Relaxed structures: CrTe

Films of CrTe with (11-20) faces were cut to different thicknesses. Each has the bulk's composition, and bare surfaces. The in-plane lattice was held at the bulk's, and all atoms relaxed.

The (11-20) surface of CrTe (P63/mmc), 4.1 Å film, spin-polarized, relaxed in PBE (GPAW):
8
Lattice="6.2624 0 0 0 7.1301 0 0 0 15.0641" pbc="T T F"
Te 1.566 1.783 6.153
Te 4.697 5.348 6.153
Cr 0 0 7.532
Cr 3.131 0 7.532
Cr 0 3.565 7.532
Cr 3.131 3.565 7.532
Te 4.697 1.783 8.911
Te 1.566 5.348 8.911

The (11-20) surface of CrTe (P63/mmc), 6.2 Å film, spin-polarized, relaxed in PBE (GPAW):
12
Lattice="6.2624 0 0 0 7.1301 0 0 0 17.1282" pbc="T T F"
Te 1.566 1.311 6.457
Te 4.697 5.819 6.457
Cr 0 3.565 6.734
Cr 3.131 3.565 6.734
Cr 0 0 8.564
Cr 3.131 0 8.564
Te 4.697 2.249 8.564
Te 1.566 4.881 8.564
Cr 0 3.565 10.394
Cr 3.131 3.565 10.394
Te 1.566 1.311 10.672
Te 4.697 5.819 10.672

The (11-20) surface of CrTe (P63/mmc), 8.3 Å film, spin-polarized, relaxed in PBE (GPAW):
16
Lattice="6.2624 0 0 0 7.1301 0 0 0 19.1924" pbc="T T F"
Te 1.566 1.377 6.338
Te 4.697 5.753 6.338
Cr 0 3.565 6.897
Cr 3.131 3.565 6.897
Cr 0 0 8.288
Cr 3.131 0 8.288
Te 4.697 2.309 8.751
Te 1.566 4.821 8.751
Te 1.566 1.256 10.441
Te 4.697 5.874 10.441
Cr 0 3.565 10.905
Cr 3.131 3.565 10.905
Cr 0 0 12.296
Cr 3.131 0 12.296
Te 4.697 2.188 12.854
Te 1.566 4.942 12.854
